Tetragonal YGa2AlN4 from first principles

YGa2AlN4 was modelled from YSc2AlN4 (I-4m2; itself made from YSc3N4 by substitution) by replacing Sc by Ga.

Method
We optimised the atoms and lattice with plane-wave PBE in VASP, keeping the symmetry. For comparison we relaxed it with the machine-learned potential PET-MAD-S 1.6.

Computing times, on virtual CPUs of a shared server
Method | k-points | One run
PBE (VASP) | 8×8×8 | 2.3 min on 1 CPU
PET-MAD-S 1.6 | n/a | under 1 s on 1 CPU
One run is the wall time to compute the 8-atom cell from scratch, at fixed geometry with those k-points, plus any analysis of its bands, orbitals and charges, which differs between methods.

A machine-learned potential finds that this structure, once disturbed, distorts and gains at least 295 meV per atom.

Structure
data_YGa2AlN4
_symmetry_space_group_name_H-M 'I-4m2'
_symmetry_Int_Tables_number 119
_cell_length_a 4.589
_cell_length_b 4.589
_cell_length_c 8.412
_cell_angle_alpha 90
_cell_angle_beta 90
_cell_angle_gamma 90
loop_
_atom_site_label
_atom_site_fract_x
_atom_site_fract_y
_atom_site_fract_z
N1 0.5 0 0.0105
N2 0 0 0.2693
Al1 0.5 0 0.25
Ga1 0 0 0.5
Ga2 0 0.5 0.25
Y1 0 0 0

Y has 6 N at 2.27 to 2.30 Å; Al has 6 N at 2.01 to 2.30 Å; Ga has 6 N at 1.94 to 2.30 Å.

Stability
At 0 K, PET-MAD-S 1.6 finds it unstable, with imaginary vibration at the zone centre (down to 258i cm⁻¹).

Properties
Property | Method and value
Band gap (eV) | PBE gives 0.31
Formation energy (eV/atom) | PBE gives −0.548, PET-MAD-S 1.6 gives −0.753
Volume per atom (Å³) | PBE gives 11.07, PET-MAD-S 1.6 gives 10.73
Harmonic-mean electron mass (m_e) | PBE gives 0.242
Harmonic-mean hole mass (m_e) | PBE gives 0.23

In PBE the gap is indirect; the valence edge is mainly N p; the conduction edge is mainly Ga s and Al s.